Relaxed structures: Zr2O

In Zr2O, every Zr atom was replaced by V or Hf. Each began in the structure of Zr2O, and the atoms and the lattice relaxed within its symmetry.

Zr2O (P-3m1), relaxed in LDA (Quantum ESPRESSO):
{"group": "P-3m1", "cell": {"a": 3.246, "c": 5.054}, "sites": [["O", "1a", 0, 0, 0], ["Zr", "2d", "1/3", "2/3", 0.7485]]}

Zr2O (P-3m1), relaxed in LAK (VASP):
{"group": "P-3m1", "cell": {"a": 3.303, "c": 5.302}, "sites": [["O", "1a", 0, 0, 0], ["Zr", "2d", "1/3", "2/3", 0.7376]]}

Zr2O (P-3m1), relaxed in vdW-DF-cx (SIESTA):
{"group": "P-3m1", "cell": {"a": 3.269, "c": 5.158}, "sites": [["O", "1a", 0, 0, 0], ["Zr", "2d", "1/3", "2/3", 0.7424]]}

V2O (P-3m1), relaxed in LAK (VASP):
{"group": "P-3m1", "cell": {"a": 2.712, "c": 5.096}, "sites": [["O", "1a", 0, 0, 0], ["V", "2d", "1/3", "2/3", 0.7244]]}

V2O (P-3m1), relaxed in vdW-DF-cx (SIESTA):
{"group": "P-3m1", "cell": {"a": 2.673, "c": 5.011}, "sites": [["O", "1a", 0, 0, 0], ["V", "2d", "1/3", "2/3", 0.7255]]}

Hf2O (P-3m1), relaxed in LDA (Quantum ESPRESSO):
{"group": "P-3m1", "cell": {"a": 3.165, "c": 4.978}, "sites": [["Hf", "2d", "1/3", "2/3", 0.7403], ["O", "1a", 0, 0, 0]]}

Hf2O (P-3m1), relaxed in LAK (VASP):
{"group": "P-3m1", "cell": {"a": 3.223, "c": 5.228}, "sites": [["Hf", "2d", "1/3", "2/3", 0.7302], ["O", "1a", 0, 0, 0]]}

Hf2O (P-3m1), relaxed in vdW-DF-cx (SIESTA):
{"group": "P-3m1", "cell": {"a": 3.205, "c": 5.128}, "sites": [["Hf", "2d", "1/3", "2/3", 0.7334], ["O", "1a", 0, 0, 0]]}
